Relaxed structures: RbVCl6

In RbVCl6, every Rb atom was replaced by Na, K or Cs. Each began in the structure of RbVCl6, and the atoms and the lattice relaxed within its symmetry.

RbVCl6 (R-3), relaxed in r2SCAN (our DFT code):
{"group": "R-3", "cell": {"a": 9.271, "c": 8.503}, "sites": [["Cl", "18f", 0.0536, 0.8331, 0.6543], ["Rb", "3a", 0, 0, 0], ["V", "3b", 0, 0, 0.5]]}

RbVCl6 (R-3), relaxed in PBEsol (our DFT code):
{"group": "R-3", "cell": {"a": 9.153, "c": 8.389}, "sites": [["Cl", "18f", 0.0494, 0.8285, 0.6554], ["Rb", "3a", 0, 0, 0], ["V", "3b", 0, 0, 0.5]]}

RbVCl6 (R-3), relaxed in BEEF-vdW (VASP):
{"group": "R-3", "cell": {"a": 9.603, "c": 8.768}, "sites": [["Cl", "18f", 0.0632, 0.8454, 0.651], ["Rb", "3a", 0, 0, 0], ["V", "3b", 0, 0, 0.5]]}

RbVCl6 (R-3), relaxed in AM05 (Quantum ESPRESSO):
{"group": "R-3", "cell": {"a": 9.873, "c": 8.469}, "sites": [["Cl", "18f", 0.0622, 0.8527, 0.6539], ["Rb", "3a", 0, 0, 0], ["V", "3b", 0, 0, 0.5]]}

RbVCl6 (R-3), relaxed in LDA (CP2K):
{"group": "R-3", "cell": {"a": 8.772, "c": 8.168}, "sites": [["Cl", "18f", 0.0447, 0.8177, 0.6585], ["Rb", "3a", 0, 0, 0], ["V", "3b", 0, 0, 0.5]]}

NaVCl6 (R-3), relaxed in PBEsol (our DFT code) (doubtful: two programs disagree under PBEsol):
{"group": "R-3", "cell": {"a": 10.186, "c": 6.913}, "sites": [["Cl", "18f", 0.0143, 0.8266, 0.6882], ["Na", "3a", 0, 0, 0], ["V", "3b", 0, 0, 0.5]]}

NaVCl6 (R-3), relaxed in BEEF-vdW (VASP):
{"group": "R-3", "cell": {"a": 10.681, "c": 6.944}, "sites": [["Cl", "18f", 0.0207, 0.8366, 0.6908], ["Na", "3a", 0, 0, 0], ["V", "3b", 0, 0, 0.5]]}

NaVCl6 (R-3), relaxed in LDA (CP2K) (doubtful: it relaxed to a cell whose proportions differ from the given one's by over 8%):
{"group": "R-3", "cell": {"a": 9.168, "c": 7.136}, "sites": [["Cl", "18f", 0.0292, 0.8169, 0.6814], ["Na", "3a", 0, 0, 0], ["V", "3b", 0, 0, 0.5]]}

KVCl6 (R-3), relaxed in PBEsol (our DFT code):
{"group": "R-3", "cell": {"a": 9.138, "c": 8.142}, "sites": [["Cl", "18f", 0.0517, 0.8299, 0.6602], ["K", "3a", 0, 0, 0], ["V", "3b", 0, 0, 0.5]]}

KVCl6 (R-3), relaxed in BEEF-vdW (VASP):
{"group": "R-3", "cell": {"a": 9.593, "c": 8.459}, "sites": [["Cl", "18f", 0.0668, 0.8482, 0.6566], ["K", "3a", 0, 0, 0], ["V", "3b", 0, 0, 0.5]]}

KVCl6 (R-3), relaxed in AM05 (Quantum ESPRESSO) (doubtful: it relaxed to a cell whose proportions differ from the given one's by over 8%):
{"group": "R-3", "cell": {"a": 10.507, "c": 7.923}, "sites": [["Cl", "18f", 0.0483, 0.8539, 0.6642], ["K", "3a", 0, 0, 0], ["V", "3b", 0, 0, 0.5]]}

KVCl6 (R-3), relaxed in LDA (CP2K):
{"group": "R-3", "cell": {"a": 8.726, "c": 7.961}, "sites": [["Cl", "18f", 0.0482, 0.8192, 0.6628], ["K", "3a", 0, 0, 0], ["V", "3b", 0, 0, 0.5]]}

CsVCl6 (R-3), relaxed in PBEsol (our DFT code):
{"group": "R-3", "cell": {"a": 9.242, "c": 8.674}, "sites": [["Cl", "18f", 0.0432, 0.8262, 0.6502], ["Cs", "3a", 0, 0, 0], ["V", "3b", 0, 0, 0.5]]}

CsVCl6 (R-3), relaxed in BEEF-vdW (VASP):
{"group": "R-3", "cell": {"a": 9.71, "c": 9.133}, "sites": [["Cl", "18f", 0.0537, 0.8403, 0.6448], ["Cs", "3a", 0, 0, 0], ["V", "3b", 0, 0, 0.5]]}

CsVCl6 (R-3), relaxed in AM05 (Quantum ESPRESSO):
{"group": "R-3", "cell": {"a": 9.804, "c": 8.871}, "sites": [["Cl", "18f", 0.0512, 0.8432, 0.647], ["Cs", "3a", 0, 0, 0], ["V", "3b", 0, 0, 0.5]]}

CsVCl6 (R-3), relaxed in LDA (CP2K):
{"group": "R-3", "cell": {"a": 8.883, "c": 8.429}, "sites": [["Cl", "18f", 0.0371, 0.8151, 0.6533], ["Cs", "3a", 0, 0, 0], ["V", "3b", 0, 0, 0.5]]}

KVCl6 (R-3), held on the lattice of RbVCl6, relaxed in r2SCAN (our DFT code):
{"group": "R-3", "cell": {"a": 9.276, "c": 8.502}, "sites": [["Cl", "18f", 0.0582, 0.8368, 0.6551], ["K", "3a", 0, 0, 0], ["V", "3b", 0, 0, 0.5]]}

KVCl6 (R-3), held on the lattice of RbVCl6, relaxed in PBEsol (our DFT code):
{"group": "R-3", "cell": {"a": 9.152, "c": 8.389}, "sites": [["Cl", "18f", 0.0546, 0.8324, 0.6561], ["K", "3a", 0, 0, 0], ["V", "3b", 0, 0, 0.5]]}

KVCl6 (R-3), held on the lattice of RbVCl6, relaxed in BEEF-vdW (VASP):
{"group": "R-3", "cell": {"a": 9.604, "c": 8.768}, "sites": [["Cl", "18f", 0.0704, 0.8512, 0.6519], ["K", "3a", 0, 0, 0], ["V", "3b", 0, 0, 0.5]]}

KVCl6 (R-3), held on the lattice of RbVCl6, relaxed in AM05 (Quantum ESPRESSO):
{"group": "R-3", "cell": {"a": 9.862, "c": 8.47}, "sites": [["Cl", "18f", 0.0754, 0.8633, 0.6546], ["K", "3a", 0, 0, 0], ["V", "3b", 0, 0, 0.5]]}

KVCl6 (R-3), held on the lattice of RbVCl6, relaxed in LDA (CP2K):
{"group": "R-3", "cell": {"a": 8.772, "c": 8.168}, "sites": [["Cl", "18f", 0.0488, 0.8206, 0.6594], ["K", "3a", 0, 0, 0], ["V", "3b", 0, 0, 0.5]]}
